Relaxed structures from a DFT study of Na on C's site in SiC (F-43m)

They can include metastable forms and reference structures, such as a clean host or a free molecule. Learned potentials proposed many of the starting structures, and made any amorphous part.

A periodic cell (C35NaSi36, charge -1), relaxed in DD-RSH-CAM:
72
Lattice="0 -4.3567 8.7134 8.7134 0 4.3567 -4.3567 8.7134 0" pbc="T T T"
Na 0.177 1.077 1.104
C -1.101 3.291 1.07
Si 2.357 0.025 2.149
Si -2.179 4.372 2.222
Si 0.017 6.532 2.178
Si -0.457 2.703 2.72
C 1.122 -1.018 3.208
C -1.108 1.056 3.301
C 3.333 1.112 3.286
C 1.172 3.292 3.319
C 3.287 5.394 3.262
C -1.088 5.5 3.27
C 1.059 7.618 3.261
Si 2.185 6.525 4.311
Si -2.16 6.581 4.341
Si 0.025 0.012 4.35
Si 4.382 -0.009 4.367
Si -2.176 2.223 4.375
Si 2.217 2.179 4.372
Si 6.536 2.196 4.35
Si -0.024 4.368 4.378
Si 4.381 4.353 4.353
C -3.249 5.456 5.432
C 1.105 5.453 5.441
C 5.458 5.467 5.44
C 3.286 -1.087 5.457
C 1.115 1.079 5.459
C 5.467 1.093 5.454
C -1.073 3.265 5.503
C 3.299 3.266 5.452
C 3.244 7.606 5.47
Si 0.026 -2.182 6.541
Si 0.021 2.181 6.549
Si 4.365 2.183 6.549
Si -2.15 4.358 6.541
Si 2.207 4.37 6.522
Si 0.043 6.538 6.522
Si 4.378 6.562 6.517
Si 2.206 -0.028 6.559
Si 6.527 -0.012 6.552
C 5.459 -1.093 7.629
C -1.046 1.07 7.629
C 3.289 1.068 7.627
C -3.186 3.23 7.581
C 1.133 3.259 7.607
C 5.416 3.274 7.63
C -1.024 5.433 7.595
C 3.294 5.472 7.612
C 1.13 -1.153 7.679
Si 2.349 -2.217 8.738
Si 6.566 -2.172 8.712
Si 0.031 -0.02 8.727
Si 4.397 0.003 8.718
Si -2.145 2.172 8.7
Si 2.203 2.169 8.693
Si 0.058 4.347 8.682
Si 4.352 4.364 8.696
C 3.278 3.259 9.742
C 5.471 -3.273 9.787
C 3.33 -1.082 9.823
C 7.665 -1.086 9.801
C 1.119 1.072 9.81
C 5.46 1.085 9.808
C -1.025 3.253 9.761
Si 4.419 -2.167 10.898
Si 2.213 -0.028 10.899
Si 6.569 0.009 10.885
Si 4.335 2.166 10.877
Si 2.199 4.302 10.888
C 7.61 -3.226 11.955
C 5.484 -1.077 11.981
Si 3.9 3.831 12.535
